Relaxed structures: YB2

Hydrostatic pressure was applied to YB2. The atoms and the lattice relaxed at each pressure.

YB2 (P6/mmm), relaxed in BLYP (VASP):
{"group": "P6/mmm", "cell": {"a": 3.32, "c": 3.909}, "sites": [["B", "2d", "1/3", "2/3", 0.5], ["Y", "1a", 0, 0, 0]]}

YB2 (P6/mmm), at 3 GPa, relaxed in PBEsol (our DFT code):
{"group": "P6/mmm", "cell": {"a": 3.256, "c": 3.8}, "sites": [["B", "2d", "1/3", "2/3", 0.5], ["Y", "1a", 0, 0, 0]]}

YB2 (P6/mmm), at 3 GPa, relaxed in BLYP (VASP):
{"group": "P6/mmm", "cell": {"a": 3.299, "c": 3.885}, "sites": [["B", "2d", "1/3", "2/3", 0.5], ["Y", "1a", 0, 0, 0]]}

YB2 (P6/mmm), at 3 GPa, relaxed in r2SCAN (our DFT code):
{"group": "P6/mmm", "cell": {"a": 3.281, "c": 3.841}, "sites": [["B", "2d", "1/3", "2/3", 0.5], ["Y", "1a", 0, 0, 0]]}

YB2 (P6/mmm), at 3 GPa, relaxed in PBE (CP2K):
{"group": "P6/mmm", "cell": {"a": 3.279, "c": 3.838}, "sites": [["B", "2d", "1/3", "2/3", 0.5], ["Y", "1a", 0, 0, 0]]}

YB2 (P6/mmm), at 6 GPa, relaxed in PBEsol (our DFT code):
{"group": "P6/mmm", "cell": {"a": 3.239, "c": 3.781}, "sites": [["B", "2d", "1/3", "2/3", 0.5], ["Y", "1a", 0, 0, 0]]}

YB2 (P6/mmm), at 6 GPa, relaxed in BLYP (VASP):
{"group": "P6/mmm", "cell": {"a": 3.28, "c": 3.863}, "sites": [["B", "2d", "1/3", "2/3", 0.5], ["Y", "1a", 0, 0, 0]]}

YB2 (P6/mmm), at 6 GPa, relaxed in r2SCAN (our DFT code):
{"group": "P6/mmm", "cell": {"a": 3.263, "c": 3.821}, "sites": [["B", "2d", "1/3", "2/3", 0.5], ["Y", "1a", 0, 0, 0]]}

YB2 (P6/mmm), at 6 GPa, relaxed in PBE (CP2K):
{"group": "P6/mmm", "cell": {"a": 3.261, "c": 3.817}, "sites": [["B", "2d", "1/3", "2/3", 0.5], ["Y", "1a", 0, 0, 0]]}

YB2 (P6/mmm), at 12 GPa, relaxed in BLYP (VASP):
{"group": "P6/mmm", "cell": {"a": 3.244, "c": 3.824}, "sites": [["B", "2d", "1/3", "2/3", 0.5], ["Y", "1a", 0, 0, 0]]}
